AuBiS (P1)

This crystal was derived from CuBiS (P1) by replacing Cu by Au.

Method
The geometry is from r2SCAN (our DFT code, 500 eV cutoff). Single-point runs followed with the hybrid HSE06 (our DFT code). Values from PBEsol (our DFT code) and the machine-learned potential PET-OMat-S follow a separate relaxation.

Computing times, on virtual CPUs of a shared AMD EPYC server
Method | k-points | One run
r2SCAN (our DFT code) | 10×7×6 | 4 min on 1 CPU
r2SCAN (VASP) | 10×7×6 | not given
PBEsol (our DFT code) | 10×7×6 | 2.9 min on 1 CPU
TM (VASP) | 10×7×6 | not given
r2SCAN+D3(BJ)-ATM (our DFT code) | 10×7×6 | 1.9 min on 1 CPU
HSE06 (our DFT code) | 10×7×6 | 2.5 min on 8 CPUs
PET-OMat-S | n/a | under 1 s on 1 CPU
One run is the wall time to compute the 6-atom cell from scratch, at fixed geometry with those k-points, plus any analysis of its bands, orbitals and charges, which differs between methods.

An atom moved by 1.5 Å as the cell relaxed, so its bonds may not be those that it was built with. The cell's proportions changed by 23% as it relaxed. The relaxed crystal lies within 0.1 Å of the higher symmetry Cm. In a test of crystals so near a higher symmetry, about one in twenty had stopped over 1 meV per atom short of its minimum. Spin-orbit coupling is left out of the properties listed below, though the crystal holds Bi. The formation energy's elemental references include the S8 molecule. A review of the runs doubts the formation energy, as the cell's symmetry or starting geometry may have kept it from a lower structure.

Structure
{"space_group": "P1 (No. 1)", "abc_angstrom": [4.445, 6.36, 6.414], "angles": [79.18, 89.95, 69.69], "sites": [["S", "1a", 0.5626, 0.7616, 0.536], ["S", "1a", 0.7649, 0.3637, 0.1302], ["Au", "1a", 0.2638, 0.3658, 0.2414], ["Au", "1a", 0.1175, 0.6508, 0.5982], ["Bi", "1a", 0.9702, 0.9502, 0.0447], ["Bi", "1a", 0.386, 0.1205, 0.7218]]}

Properties
Property | r2SCAN | HSE06 | PBEsol | PET-OMat-S
Band gap (eV) | 0.15 | 0.45 | 0.00 | n/a
Formation energy (eV/atom) | −0.011 | n/a | 0.040 | 0.001
Volume per atom (Å³) | 27.77 | n/a | 25.76 | 28.49
Bulk modulus (GPa) | n/a | n/a | 35 | 26
Harmonic-mean electron mass (m_e) | n/a | 0.331 | n/a | n/a
Shear modulus (GPa) | n/a | n/a | 7 | 8

Stability
At 0 K, PBEsol finds no imaginary vibration at the zone centre.